Relaxed structures: LaAl2Si2

One point defect at a time was put into LaAl2Si2: Si vacancy; La vacancy; N interstitial. The perfect cell has 45 atoms. Its lattice was held, and the atoms relaxed.

A neutral Si vacancy in LaAl2Si2 (P-3m1), 45-atom cell, relaxed in r2SCAN:
{"group": "R3m", "cell": {"a": 12.684, "c": 21.118}, "sites": [["Al", "3a", 0, 0, 0.0206], ["Al", "3a", 0, 0, 0.3431], ["Al", "3a", 0, 0, 0.6754], ["Al", "9b", 0.2135, 0.1068, 0.1044], ["Al", "9b", 0.221, 0.4421, 0.4331], ["Al", "9b", 0.2222, 0.4444, 0.1002], ["Al", "18c", 0.0013, 0.3344, 0.6774], ["La", "9b", 0.1089, 0.5545, 0.2213], ["La", "9b", 0.1108, 0.5554, 0.555], ["La", "9b", 0.1109, 0.2218, 0.2203], ["Si", "3a", 0, 0, 0.464], ["Si", "3a", 0, 0, 0.7955], ["Si", "9b", 0.2167, 0.1084, 0.9816], ["Si", "9b", 0.2215, 0.443, 0.3123], ["Si", "9b", 0.222, 0.4439, 0.9795], ["Si", "18c", 0.0007, 0.3335, 0.1303]]}

A neutral Si vacancy in LaAl2Si2 (P-3m1), 45-atom cell, relaxed in PBEsol:
{"group": "R3m", "cell": {"a": 12.638, "c": 20.753}, "sites": [["Al", "3a", 0, 0, 0.015], ["Al", "3a", 0, 0, 0.3425], ["Al", "3a", 0, 0, 0.6745], ["Al", "9b", 0.2069, 0.1034, 0.1053], ["Al", "9b", 0.2209, 0.4418, 0.4345], ["Al", "9b", 0.222, 0.4439, 0.1016], ["Al", "18c", 0.0014, 0.3344, 0.6765], ["La", "9b", 0.1088, 0.5544, 0.2213], ["La", "9b", 0.1105, 0.5552, 0.8884], ["La", "9b", 0.1108, 0.5554, 0.5547], ["Si", "3a", 0, 0, 0.4657], ["Si", "3a", 0, 0, 0.7969], ["Si", "9b", 0.2176, 0.1088, 0.9798], ["Si", "9b", 0.2216, 0.4432, 0.3112], ["Si", "9b", 0.2219, 0.4438, 0.9784], ["Si", "18c", 0.0019, 0.3352, 0.7982]]}

A neutral La vacancy in LaAl2Si2 (P-3m1), 45-atom cell, relaxed in r2SCAN:
{"group": "R-3m", "cell": {"a": 12.684, "c": 21.118}, "sites": [["Al", "18h", 0.1091, 0.5545, 0.2111], ["Al", "18h", 0.11, 0.555, 0.8773], ["Al", "18h", 0.1104, 0.2208, 0.879], ["La", "6c", 0, 0, 0.3325], ["La", "18f", 0, 0.3322, 0], ["Si", "18h", 0.1103, 0.2206, 0.0902], ["Si", "18h", 0.1107, 0.2214, 0.4237], ["Si", "18h", 0.1107, 0.5554, 0.4246]]}

A neutral La vacancy in LaAl2Si2 (P-3m1), 45-atom cell, relaxed in PBEsol:
{"group": "R-3m", "cell": {"a": 12.638, "c": 20.753}, "sites": [["Al", "18h", 0.1083, 0.5542, 0.2125], ["Al", "18h", 0.1103, 0.5551, 0.8778], ["Al", "18h", 0.1106, 0.2211, 0.8802], ["La", "6c", 0, 0, 0.3327], ["La", "18f", 0, 0.3332, 0], ["Si", "18h", 0.1097, 0.2194, 0.0877], ["Si", "18h", 0.1108, 0.2216, 0.4226], ["Si", "18h", 0.111, 0.5555, 0.4233]]}

A neutral N interstitial in LaAl2Si2 (P-3m1), 45-atom cell, relaxed in r2SCAN:
46
Lattice="0 7.3229 7.0392 -6.3418 3.6614 -7.0392 -6.3418 -3.6614 7.0392" pbc="T T T"
Al -8.432 2.402 -4.524
Al -4.195 2.403 -4.489
Al -6.312 6.07 -4.489
Si -8.444 2.395 -2.004
Si -4.215 2.401 -1.952
Si -6.324 6.054 -1.952
La -10.523 3.591 -0.032
La -6.397 3.577 -0.048
La -2.15 3.696 0.037
La -4.17 7.195 0.037
N -3.054 5.506 1.325
Si -10.563 1.171 1.902
Si -6.325 1.163 1.874
Si -2.078 1.183 1.887
Si -8.451 4.846 1.874
Si -6.31 8.514 1.887
Si -4.429 4.713 2.043
Al -8.437 2.399 2.512
Al -6.281 -1.224 2.561
Al -4.221 2.284 2.556
Al -10.496 6.077 2.561
Al -6.429 6.107 2.556
Al -10.552 1.177 4.427
Al -6.317 1.172 4.419
Al -2.092 1.179 4.428
Al -8.439 4.848 4.419
Al -6.32 8.503 4.428
Al -4.259 4.811 4.519
Si -8.418 2.41 5.022
Si -2.112 6.051 5.002
Si -6.34 -1.258 5.103
Si -4.207 2.351 5.097
Si -10.555 6.043 5.103
Si -6.363 6.086 5.097
La -2.105 3.632 6.997
La -6.267 3.652 6.985
La -12.666 7.28 7.001
La -8.448 7.319 7.007
La -4.203 7.265 6.997
Si -6.191 1.183 8.931
Si -4.202 4.844 8.942
Si -8.366 4.952 8.931
Al -8.186 2.544 9.549
Al -6.315 1.16 11.469
Al -4.227 4.829 11.475
Al -8.449 4.855 11.469

A neutral N interstitial in LaAl2Si2 (P-3m1), 45-atom cell, relaxed in PBEsol:
46
Lattice="0 7.2967 6.9177 -6.3191 3.6484 -6.9177 -6.3191 -3.6484 6.9177" pbc="T T T"
Al -8.403 2.392 -4.47
Al -4.182 2.394 -4.433
Al -6.291 6.047 -4.433
Si -8.416 2.385 -1.945
Si -4.202 2.393 -1.888
Si -6.302 6.03 -1.888
La -6.37 3.566 -0.05
La -10.485 3.577 -0.034
La -2.143 3.68 0.033
La -4.158 7.17 0.033
La -8.415 7.264 -0.04
N -3.036 5.491 1.281
Si -10.525 1.167 1.839
Si -6.306 1.16 1.807
Si -2.069 1.176 1.82
Si -8.422 4.824 1.807
Si -6.289 8.486 1.82
Si -4.413 4.696 2.002
Al -8.408 2.39 2.448
Al -6.259 -1.22 2.496
Al -4.205 2.268 2.49
Al -10.459 6.055 2.496
Al -6.412 6.09 2.49
Al -10.516 1.173 4.368
Al -6.293 1.17 4.361
Al -2.084 1.175 4.369
Al -8.407 4.831 4.361
Al -6.298 8.473 4.369
Al -4.233 4.8 4.468
Si -6.319 -1.251 5.045
Si -4.19 2.348 5.036
Si -8.388 2.401 4.958
Si -10.516 6.019 5.045
Si -2.099 6.032 4.965
Si -6.335 6.063 5.036
La -6.252 3.634 6.865
La -4.19 7.242 6.878
La -12.619 7.255 6.879
La -8.418 7.293 6.883
Si -6.173 1.176 8.749
Si -8.341 4.932 8.749
Si -4.189 4.825 8.758
Al -8.149 2.539 9.397
Al -6.292 1.153 11.297
Al -8.42 4.84 11.297
Al -4.216 4.81 11.297
